Relaxed structures: Ga2AlP2As

In Ga2AlP2As, every Ga atom was replaced by B or In. Each began in the structure of Ga2AlP2As, and the atoms and the lattice relaxed within its symmetry.

Ga2AlP2As (I-4m2), relaxed in optB88-vdW (VASP):
{"group": "I-4m2", "cell": {"a": 3.947, "c": 16.705}, "sites": [["Al", "2a", 0, 0, 0], ["As", "2c", 0, 0.5, 0.25], ["Ga", "4e", 0, 0, 0.3376], ["P", "4f", 0, 0.5, 0.5805]]}

B2AlP2As (I-4m2), relaxed in optB88-vdW (VASP):
{"group": "I-4m2", "cell": {"a": 3.472, "c": 15.287}, "sites": [["Al", "2a", 0, 0, 0], ["As", "2c", 0, 0.5, 0.25], ["B", "4e", 0, 0, 0.3292], ["P", "4f", 0, 0.5, 0.6002]]}

In2AlP2As (I-4m2), relaxed in optB88-vdW (VASP):
{"group": "I-4m2", "cell": {"a": 4.142, "c": 17.646}, "sites": [["Al", "2a", 0, 0, 0], ["As", "2c", 0, 0.5, 0.25], ["In", "4e", 0, 0, 0.3418], ["P", "4f", 0, 0.5, 0.5713]]}

In2AlP2As (I-4m2), held on the lattice of Ga2AlP2As, relaxed in r2SCAN (VASP):
{"group": "I-4m2", "cell": {"a": 3.913, "c": 16.565}, "sites": [["Al", "2a", 0, 0, 0], ["As", "2c", 0, 0.5, 0.25], ["In", "4e", 0, 0, 0.3421], ["P", "4f", 0, 0.5, 0.5709]]}

In2AlP2As (I-4m2), held on the lattice of Ga2AlP2As, relaxed in PBEsol (Quantum ESPRESSO):
{"group": "I-4m2", "cell": {"a": 3.907, "c": 16.531}, "sites": [["Al", "2a", 0, 0, 0], ["As", "2c", 0, 0.5, 0.25], ["In", "4e", 0, 0, 0.3423], ["P", "4f", 0, 0.5, 0.571]]}

In2AlP2As (I-4m2), held on the lattice of Ga2AlP2As, relaxed in optB88-vdW (VASP):
{"group": "I-4m2", "cell": {"a": 3.947, "c": 16.705}, "sites": [["Al", "2a", 0, 0, 0], ["As", "2c", 0, 0.5, 0.25], ["In", "4e", 0, 0, 0.3424], ["P", "4f", 0, 0.5, 0.5705]]}
